Crystal record: Hf2CoPd2Si4 (Imm2)

Hf2CoPd2Si4 was derived from Hf2CoNi2Si4 (Imm2; itself made from NiSi2 by substitution) by replacing Ni by Pd.

We optimised the atoms and lattice with plane-wave PBE in VASP, keeping the symmetry.

Computing times, on virtual CPUs of a shared server
Method | k-points | One run
PBE (VASP) | 9×9×9 | 2.1 min on 4 CPUs
One run is the wall time to compute the 9-atom cell from scratch, at fixed geometry with those k-points, plus any analysis of its bands, orbitals and charges, which differs between methods.

A machine-learned potential finds that this structure, once disturbed, distorts and gains at least 136 meV per atom. The density of states is a broadened average over interpolated bands, and can be 20% or more from the value at the Fermi level itself. The properties listed below are for a state with no moment on Co.

Property | PBE
Formation energy (eV/atom) | −0.332
Volume per atom (Å³) | 16.98
Density of states at E_F (states/eV per atom) | 0.52

It has no band gap in PBE. The machine-learned potential MACE-MPA-0 has no result, as it relaxes the parent to another structure.

Orthorhombic, Imm2 (No. 44), with a = 3.841 Å, b = 6.778 Å, c = 11.735 Å
Si 4d (0, 0.310, 0.1741), 4d (0, 0.238, 0.8212)
Co 2a (0, 0, 0.6725)
Pd 2a (0, 0, 0.0550), 2a (0, 0, 0.2916)
Hf 4d (0, 0.236, 0.4951)